Relaxed structures: Cs2IrF6

One point defect at a time was put into Cs2IrF6: Cs vacancy; Ir vacancy; F interstitial. The perfect cell has 36 atoms. Its lattice was held, and the atoms relaxed.

Cs2IrF6 (Fm-3m), spin-polarized, relaxed in r2SCAN:
{"group": "Fm-3m", "cell": {"a": 9.029}, "sites": [["Cs", "8c", 0.25, 0.25, 0.25], ["F", "24e", 0, 0, 0.2157], ["Ir", "4a", 0, 0, 0]]}

A neutral Cs vacancy in Cs2IrF6 (Fm-3m), 36-atom cell, spin-polarized, relaxed in r2SCAN:
{"group": "P-43m", "cell": {"a": 9.029}, "sites": [["Cs", "1b", 0.5, 0.5, 0.5], ["Cs", "3c", 0, 0.5, 0.5], ["Cs", "3d", 0, 0, 0.5], ["F", "12i", 0.0397, 0.2563, 0.2563], ["F", "12i", 0.2537, 0.2537, 0.4677], ["Ir", "4e", 0.2527, 0.2527, 0.2527]]}

A neutral Cs vacancy in Cs2IrF6 (Fm-3m), 36-atom cell, spin-polarized, relaxed in PBEsol:
{"group": "P-43m", "cell": {"a": 8.993}, "sites": [["Cs", "1b", 0.5, 0.5, 0.5], ["Cs", "3c", 0, 0.5, 0.5], ["Cs", "3d", 0, 0, 0.5], ["F", "12i", 0.0406, 0.2586, 0.2586], ["F", "12i", 0.2536, 0.2536, 0.4701], ["Ir", "4e", 0.2545, 0.2545, 0.2545]]}

A neutral Ir vacancy in Cs2IrF6 (Fm-3m), 36-atom cell, spin-polarized, relaxed in r2SCAN:
{"group": "Pm-3m", "cell": {"a": 9.029}, "sites": [["Cs", "8g", 0.22, 0.22, 0.22], ["F", "6e", 0, 0, 0.2738], ["F", "6f", 0.2064, 0.5, 0.5], ["F", "12h", 0, 0.2887, 0.5], ["Ir", "3c", 0, 0.5, 0.5]]}

A neutral Ir vacancy in Cs2IrF6 (Fm-3m), 36-atom cell, spin-polarized, relaxed in PBEsol:
{"group": "Pm-3m", "cell": {"a": 8.993}, "sites": [["Cs", "8g", 0.2165, 0.2165, 0.2165], ["F", "6e", 0, 0, 0.2758], ["F", "6f", 0.2097, 0.5, 0.5], ["F", "12h", 0, 0.2894, 0.5], ["Ir", "3c", 0, 0.5, 0.5]]}

A neutral F interstitial in Cs2IrF6 (Fm-3m), 36-atom cell, spin-polarized, relaxed in r2SCAN:
{"group": "Amm2", "cell": {"a": 9.029, "b": 12.769, "c": 12.769}, "sites": [["Cs", "4c", 0.2506, 0, 0.2559], ["Cs", "4c", 0.2626, 0, 0.7642], ["Cs", "8f", 0.2565, 0.2474, 0.5087], ["F", "2a", 0, 0, 0.1383], ["F", "4c", 0.2866, 0, 0.51], ["F", "4c", 0.2879, 0, 0.0087], ["F", "4d", 0, 0.1152, 0.668], ["F", "4d", 0, 0.1424, 0.88], ["F", "4d", 0, 0.1479, 0.3563], ["F", "4d", 0, 0.1838, 0.1392], ["F", "4e", 0.5, 0.1074, 0.6184], ["F", "4e", 0.5, 0.1077, 0.401], ["F", "4e", 0.5, 0.1104, 0.1149], ["F", "4e", 0.5, 0.1107, 0.9037], ["F", "8f", 0.2168, 0.2364, 0.7612], ["Ir", "2b", 0.5, 0, 0.0094], ["Ir", "2b", 0.5, 0, 0.5093], ["Ir", "4d", 0, 0.2343, 0.7614]]}

A neutral F interstitial in Cs2IrF6 (Fm-3m), 36-atom cell, spin-polarized, relaxed in PBEsol:
{"group": "Amm2", "cell": {"a": 8.993, "b": 12.718, "c": 12.718}, "sites": [["Cs", "4c", 0.2509, 0, 0.2582], ["Cs", "4c", 0.261, 0, 0.7625], ["Cs", "8f", 0.255, 0.249, 0.5078], ["F", "2a", 0, 0, 0.1489], ["F", "4c", 0.2845, 0, 0.5103], ["F", "4c", 0.2864, 0, 0.0076], ["F", "4d", 0, 0.1136, 0.6676], ["F", "4d", 0, 0.1417, 0.8811], ["F", "4d", 0, 0.1481, 0.3558], ["F", "4d", 0, 0.1841, 0.1372], ["F", "4e", 0.5, 0.1085, 0.6175], ["F", "4e", 0.5, 0.109, 0.4033], ["F", "4e", 0.5, 0.1094, 0.1153], ["F", "4e", 0.5, 0.1096, 0.9017], ["F", "8f", 0.2167, 0.2353, 0.7608], ["Ir", "2b", 0.5, 0, 0.0086], ["Ir", "2b", 0.5, 0, 0.51], ["Ir", "4d", 0, 0.2334, 0.7609]]}
